Relaxed structures: Ba2CdB6O12

Shear strain was applied to Ba2CdB6O12 between [1-100] and [0001]. The strain is the decrease of the right angle between them, in hundredths of a radian. Only the atoms relaxed in the strained cells.

Ba2CdB6O12 (R-3), +1.5% shear strain between [1-100] and [0001], relaxed in PBE (VASP):
{"group": "P-1", "cell": {"a": 7.219, "b": 7.232, "c": 7.232, "alpha": 120.0, "beta": 119.36, "gamma": 90.0}, "sites": [["B", "2i", 0.2419, 0.2442, 0.6108], ["B", "2i", 0.2431, 0.367, 0.9999], ["B", "2i", 0.2437, 0.6329, 0.8781], ["Ba", "2i", 0.3812, 0.7943, 0.588], ["Cd", "1a", 0, 0, 0], ["O", "2i", 0.2367, 0.4586, 0.6607], ["O", "2i", 0.2371, 0.2021, 0.78], ["O", "2i", 0.2407, 0.5791, 0.0392], ["O", "2i", 0.2562, 0.0859, 0.4205], ["O", "2i", 0.2568, 0.3348, 0.1719], ["O", "2i", 0.2587, 0.8374, 0.9242]]}

Ba2CdB6O12 (R-3), +3% shear strain between [1-100] and [0001], relaxed in PBE (VASP):
{"group": "P-1", "cell": {"a": 7.168, "b": 7.232, "c": 7.233, "alpha": 120.0, "beta": 118.88, "gamma": 90.0}, "sites": [["B", "2i", 0.2409, 0.2443, 0.6111], ["B", "2i", 0.2433, 0.3675, 0.0011], ["B", "2i", 0.2445, 0.6334, 0.8797], ["Ba", "2i", 0.3811, 0.7948, 0.5885], ["Cd", "1a", 0, 0, 0], ["O", "2i", 0.2354, 0.4587, 0.6611], ["O", "2i", 0.236, 0.2024, 0.7805], ["O", "2i", 0.2431, 0.5804, 0.0419], ["O", "2i", 0.2553, 0.086, 0.4207], ["O", "2i", 0.2564, 0.3349, 0.1725], ["O", "2i", 0.2603, 0.838, 0.9259]]}

Ba2CdB6O12 (R-3), +4.5% shear strain between [1-100] and [0001], relaxed in PBE (VASP):
{"group": "P-1", "cell": {"a": 7.117, "b": 7.232, "c": 7.234, "alpha": 119.99, "beta": 118.41, "gamma": 90.0}, "sites": [["B", "2i", 0.2393, 0.2443, 0.6114], ["B", "2i", 0.2436, 0.3681, 0.0026], ["B", "2i", 0.2458, 0.6342, 0.8819], ["Ba", "2i", 0.3809, 0.7954, 0.5889], ["Cd", "1a", 0, 0, 0], ["O", "2i", 0.2334, 0.4587, 0.6615], ["O", "2i", 0.234, 0.2025, 0.7808], ["O", "2i", 0.2468, 0.5821, 0.0457], ["O", "2i", 0.2538, 0.0861, 0.4209], ["O", "2i", 0.2558, 0.3349, 0.1732], ["O", "2i", 0.2627, 0.8389, 0.9285]]}
